Crystal record: Mg2Y2Pd8SnPb3 (Cm)

This crystal was derived from MgYPd4Sn2 (R-3m) by replacing 75% of the Sn by Pb in an ordered pattern.

How was it computed?
The geometry is from r2SCAN (VASP, 450 eV cutoff) under symmetry constraints. Values from PBEsol (VASP) and the machine-learned potential SevenNet-0 follow a separate relaxation.

Computing times, on virtual CPUs of a shared Intel Xeon server
Method | k-points | One run
r2SCAN (VASP) | 7×4×7 | 5 min on 16 CPUs
PBEsol (VASP) | 7×4×7 | 3.9 min on 8 CPUs
SevenNet-0 | n/a | under 1 s on 1 CPU
One run is the wall time to compute the 16-atom cell from scratch, at fixed geometry with those k-points, plus any analysis of its bands, orbitals and charges, which differs between methods.

The density of states is a broadened average over interpolated bands, and can be 20% or more from the value at the Fermi level itself. The k-mesh alone can make changes of about 3% in the density of states, so its trend here is hardly resolved.

Where are the atoms?
The crystal is monoclinic (Cm). Its primitive cell in extended XYZ format, in Å:
16
Lattice="-4.715 0 0 0 -8.1873 -0.0119 -2.3575 1.3756 7.8011" pbc="T T T"
Mg -4.715 -5.44 3.992
Mg -2.358 -1.395 3.82
Y -2.358 1.355 7.791
Y -4.715 -2.672 7.792
Pd -4.715 0.08 2.943
Pd -2.358 -4.231 2.979
Pd -4.715 -2.668 4.783
Pd -2.358 -6.887 4.679
Pd -4.715 -5.529 1.291
Pd -2.358 -1.259 1.144
Pd -4.715 -5.411 6.873
Pd -2.358 -1.352 6.487
Pb -4.715 0.055 5.816
Pb -2.358 -4.111 5.831
Pb -4.715 -2.742 1.941
Sn -2.358 -6.816 1.959

What does the calculation predict?
Property | r2SCAN | PBEsol | SevenNet-0
Formation energy (eV/atom) | −0.644 | −0.628 | −0.607
Volume per atom (Å³) | 18.82 | 18.34 | 19.42
Bulk modulus (GPa) | n/a | n/a | 89
Density of states within 0.4 eV of E_F (states/eV per atom) | 0.40 | 0.42 | n/a

It has no band gap in r2SCAN.

What is known of its stability?
At 0 K, SevenNet-0 finds a vibration that is very soft or unstable. Its r2SCAN energy of mixing from MgYPd4Sn2 and MgYPd4Pb2 in the R-3m structure is −3 meV/atom.